Relaxed structures: MgTa2O6

In MgTa2O6, one Ta atom in 8 was replaced by Hf or Ir. All runs used one cell of 36 atoms, in which the atoms and the lattice relaxed.

Hf substituting for Ta in MgTa2O6 (P42/mnm), 1 in 8, relaxed in PBEsol (VASP):
36
Lattice="-4.7495 4.7495 0 -4.7301 -4.7301 0 4.7398 -0.0097 9.2269" pbc="T T T"
Mg -4.74 0.01 0.019
Mg 0 0 0
O -6.187 -1.438 0.075
O -3.292 1.457 0.075
Ta -2.365 -2.365 1.536
Ta -2.375 2.375 1.519
O -3.769 -0.961 1.644
O -5.71 0.98 1.644
O -0.961 0.961 1.636
O -3.789 3.789 1.636
O -3.324 -3.324 2.98
O -6.144 -1.394 3.011
O -1.406 -1.406 2.98
O -3.336 1.414 3.011
Ta -4.74 0.01 3.099
Ta 0 0 3.07
Mg -2.365 -2.365 4.611
O -3.838 -0.892 4.612
O 0.903 -0.903 4.597
O -5.642 0.912 4.612
O -0.903 0.903 4.597
Mg -2.375 2.375 4.597
Ta 0 0 6.149
O -1.388 -1.388 6.156
Ta -4.74 0.01 6.195
O -3.324 1.425 6.224
O 1.388 1.388 6.156
O -1.425 3.324 6.224
O -0.92 -3.811 7.608
O 0.965 -0.965 7.6
O -3.811 -0.92 7.608
O -0.965 0.965 7.6
Hf -2.365 -2.365 7.667
Ta -2.375 2.375 7.667
O -3.271 1.478 9.222
O -1.478 3.271 9.222

Ir substituting for Ta in MgTa2O6 (P42/mnm), 1 in 8, spin-polarized, relaxed in PBEsol (VASP):
36
Lattice="-4.7099 4.7099 0 -4.7121 -4.7121 0 4.711 0.0011 9.1912" pbc="T T T"
O -3.255 -3.255 0.004
O -6.165 -1.455 -0.001
O -1.457 -1.457 0.004
Mg 0 0 0.019
O -3.257 1.453 -0.001
Ta -2.355 2.355 1.527
Ta -2.356 -2.356 1.55
O -3.76 -0.952 1.606
O -5.662 0.95 1.606
O -0.951 0.951 1.614
O -3.759 3.759 1.614
O -3.307 -3.307 2.987
O -6.112 -1.402 2.98
O -1.405 -1.405 2.987
Ta -4.711 -0.001 3.046
O -3.31 1.4 2.98
Ta 0 0 3.061
Mg -2.356 -2.356 4.623
O -3.819 -0.893 4.603
O 0.899 -0.899 4.593
O -5.603 0.891 4.603
O -0.899 0.899 4.593
Mg -2.355 2.355 4.594
Ta -4.711 -0.001 6.126
Ta 0 0 6.141
O -1.412 -1.412 6.188
O -3.311 1.399 6.218
O 1.412 1.412 6.188
O -1.399 3.311 6.218
O -0.98 -3.732 7.582
O -3.732 -0.98 7.582
O 0.955 -0.955 7.572
O -0.955 0.955 7.572
Ir -2.356 -2.356 7.651
Ta -2.355 2.355 7.661
Mg 0 0 9.167
